Relaxed structures: Y3Cu7Zn2

One point defect at a time was put into Y3Cu7Zn2: Cu vacancy (6-fold site); Y vacancy (16-fold site). The perfect cell has 36 atoms. Its lattice was held, and the atoms relaxed.

A neutral Cu vacancy (6-fold site) in Y3Cu7Zn2 (C2/m), 36-atom cell, relaxed in r2SCAN:
{"group": "C2/m", "cell": {"a": 8.966, "b": 15.529, "c": 8.782, "beta": 109.9}, "sites": [["Cu", "4h", 0, 0.1667, 0.5], ["Cu", "4i", 0.0782, 0.5, 0.2422], ["Cu", "8j", 0.0846, 0.1664, 0.2495], ["Cu", "8j", 0.1667, 0.0835, 0.7512], ["Cu", "8j", 0.1672, 0.2507, 0.7508], ["Cu", "8j", 0.1691, 0.4171, 0.757], ["Y", "2a", 0, 0, 0], ["Y", "4g", 0, 0.3347, 0], ["Y", "4i", 0.1436, 0, 0.4255], ["Y", "8j", 0.1401, 0.333, 0.4224], ["Zn", "4i", 0.1711, 0.5, 0.0046], ["Zn", "8j", 0.1649, 0.1683, 0.9998]]}

A neutral Cu vacancy (6-fold site) in Y3Cu7Zn2 (C2/m), 36-atom cell, relaxed in PBEsol:
{"group": "C2/m", "cell": {"a": 8.89, "b": 15.397, "c": 8.722, "beta": 109.87}, "sites": [["Cu", "4h", 0, 0.1667, 0.5], ["Cu", "4i", 0.0792, 0.5, 0.2441], ["Cu", "8j", 0.0845, 0.1665, 0.2499], ["Cu", "8j", 0.1667, 0.0834, 0.7508], ["Cu", "8j", 0.167, 0.2506, 0.7503], ["Cu", "8j", 0.1683, 0.4172, 0.7551], ["Y", "2a", 0, 0, 0], ["Y", "4g", 0, 0.3343, 0], ["Y", "4i", 0.1434, 0, 0.4252], ["Y", "8j", 0.1402, 0.3333, 0.4228], ["Zn", "4i", 0.1703, 0.5, 0.004], ["Zn", "8j", 0.1654, 0.1679, 0.0004]]}

A neutral Y vacancy (16-fold site) in Y3Cu7Zn2 (C2/m), 36-atom cell, relaxed in r2SCAN:
35
Lattice="2.5881 1.4943 8.2578 -7.7644 4.4828 0 0 -8.9656 0" pbc="T T T"
Zn -5.235 -3.022 0.043
Zn -2.565 -7.452 0.053
Zn -7.736 1.505 0.053
Y -0.009 -0.005 0.326
Cu -1.256 -6.645 2.022
Cu -5.142 -4.542 2.039
Cu -1.372 -2.253 2.026
Cu -6.504 -2.182 2.039
Cu -2.637 -0.062 2.026
Cu -6.383 2.235 2.022
Cu 0.003 -4.433 2.057
Cu -3.944 -2.277 2.057
Cu -3.838 2.219 2.057
Y -2.587 -4.49 3.609
Y -5.182 0.004 3.609
Cu 0.008 -5.849 4.121
Cu -2.716 -1.568 4.115
Cu -5.062 2.931 4.121
Y -5.49 -3.169 4.643
Y -0.004 -2.572 4.565
Y -2.229 1.283 4.565
Cu -1.275 -5.214 6.192
Cu 1.265 -5.196 6.184
Cu -2.606 -2.98 6.177
Cu -3.883 -0.767 6.177
Cu -5.153 1.503 6.192
Cu -3.868 3.693 6.184
Cu -1.327 -0.766 6.332
Cu 1.332 -0.773 6.322
Cu -0.003 1.54 6.322
Zn -2.597 -4.469 8.183
Y 0.004 -2.999 8.201
Zn -5.168 -0.014 8.183
Zn -0.005 -0.003 8.243
Y -2.595 1.503 8.201

A neutral Y vacancy (16-fold site) in Y3Cu7Zn2 (C2/m), 36-atom cell, relaxed in PBEsol:
35
Lattice="2.5665 1.4818 8.2029 -7.6986 4.4444 -0.0002 -0.0003 -8.8894 -0.0002" pbc="T T T"
Zn -2.545 -7.39 0.042
Zn -5.188 -2.995 0.035
Zn -7.672 1.491 0.042
Y -0.009 -0.005 0.326
Cu -1.252 -6.604 2.018
Cu -5.107 -4.492 2.034
Cu 0.003 -4.4 2.044
Cu -3.904 -2.254 2.044
Cu -6.444 -2.177 2.034
Cu -1.344 -2.231 2.021
Cu -2.604 -0.049 2.021
Cu -6.345 2.218 2.018
Cu -3.809 2.203 2.044
Y -2.565 -4.45 3.575
Y -5.136 0.003 3.575
Cu 0.007 -5.812 4.092
Cu -2.68 -1.547 4.088
Cu -5.03 2.912 4.092
Y -0.003 -2.587 4.549
Y -2.242 1.291 4.549
Y -5.417 -3.128 4.624
Cu -1.267 -5.166 6.146
Cu 1.258 -5.148 6.138
Cu -2.585 -2.959 6.133
Cu -3.855 -0.759 6.133
Cu -5.107 1.485 6.146
Cu -3.83 3.663 6.138
Cu -1.312 -0.757 6.272
Cu 1.313 -0.764 6.261
Cu -0.005 1.519 6.261
Zn -2.574 -4.432 8.138
Zn -5.125 -0.013 8.138
Y 0.003 -2.971 8.152
Zn -0.003 -0.002 8.191
Y -2.571 1.489 8.152
